Relaxed structures: GeSc2Se2Te2

Biaxial strain was applied to GeSc2Se2Te2 in the (001) plane. Positive strain is tensile. Indices refer to the conventional cell of the ordered crystal (I-4m2). The atoms and the rest of the lattice relaxed, so that the only stress is the imposed one.

GeSc2Se2Te2 (I-4m2), -0.75% biaxial strain in the (001) plane, relaxed in PBEsol (VASP):
{"group": "I-4m2", "cell": {"a": 5.556, "c": 11.449}, "sites": [["Ge", "2a", 0, 0, 0], ["Sc", "2b", 0, 0, 0.5], ["Sc", "2d", 0, 0.5, 0.75], ["Se", "4f", 0, 0.5, 0.5109], ["Te", "4e", 0, 0, 0.2533]]}

GeSc2Se2Te2 (I-4m2), +0.75% biaxial strain in the (001) plane, relaxed in PBEsol (VASP):
{"group": "I-4m2", "cell": {"a": 5.64, "c": 11.417}, "sites": [["Ge", "2a", 0, 0, 0], ["Sc", "2b", 0, 0, 0.5], ["Sc", "2d", 0, 0.5, 0.75], ["Se", "4f", 0, 0.5, 0.5112], ["Te", "4e", 0, 0, 0.2533]]}

GeSc2Se2Te2 (I-4m2), +1.5% biaxial strain in the (001) plane, relaxed in PBEsol (VASP):
{"group": "I-4m2", "cell": {"a": 5.682, "c": 11.401}, "sites": [["Ge", "2a", 0, 0, 0], ["Sc", "2b", 0, 0, 0.5], ["Sc", "2d", 0, 0.5, 0.75], ["Se", "4f", 0, 0.5, 0.5114], ["Te", "4e", 0, 0, 0.2533]]}

GeSc2Se2Te2 (I-4m2), +1.5% biaxial strain in the (001) plane, other dimensions held, relaxed in PBEsol (VASP):
{"group": "I-4m2", "cell": {"a": 5.682, "c": 11.432}, "sites": [["Ge", "2a", 0, 0, 0], ["Sc", "2b", 0, 0, 0.5], ["Sc", "2d", 0, 0.5, 0.75], ["Se", "4f", 0, 0.5, 0.5118], ["Te", "4e", 0, 0, 0.2535]]}
